Be4CuCd (F-43m)

The starting structure is that of MgBe4Cu (F-43m), with Mg replaced by Cd.

Structure relaxed by PBE in our DFT code. Relaxed separately: the machine-learned potential SevenNet-0.

Computing times, on virtual CPUs of a shared Intel Xeon (Granite Rapids) server
Method | k-points | One run
PBE (our DFT code) | 10×10×10 | 23 s on 1 CPU
SCAN (VASP) | 10×10×10 | not given
SevenNet-0 | n/a | under 1 s on 1 CPU
One run is the wall time to compute the 6-atom cell from scratch, at fixed geometry with those k-points, plus any analysis of its bands, orbitals and charges, which differs between methods.

The density of states is a broadened average over interpolated bands, and can be 20% or more from the value at the Fermi level itself. The orbitals' densities at the program's own Fermi level add up to more than the PBE density of states. Two such values in three are over 10% too low, and some by half.

Method | Formation energy (eV/atom) | Volume per atom (Å³) | Bulk modulus (GPa) | Density of states within 0.4 eV of E_F (states/eV per atom)
PBE | 0.065 | 10.53 | n/a | 0.16
SevenNet-0 | 0.022 | 10.48 | 136 | n/a

It has no band gap in PBE.

At 0 K, SevenNet-0 finds no imaginary vibration in a supercell of 48 atoms. In PBE it is unstable against its elements.

The crystal is cubic (F-43m). Its primitive cell in POSCAR format:
Be4CuCd
1.0
-3.1608 -3.1608 0
-3.1608 0 -3.1608
0 -3.1608 -3.1608
Be Cu Cd
4 1 1
Direct
0.6237 0.6237 0.1289
0.6237 0.6237 0.6237
0.6237 0.1289 0.6237
0.1289 0.6237 0.6237
0.25 0.25 0.25
0 0 0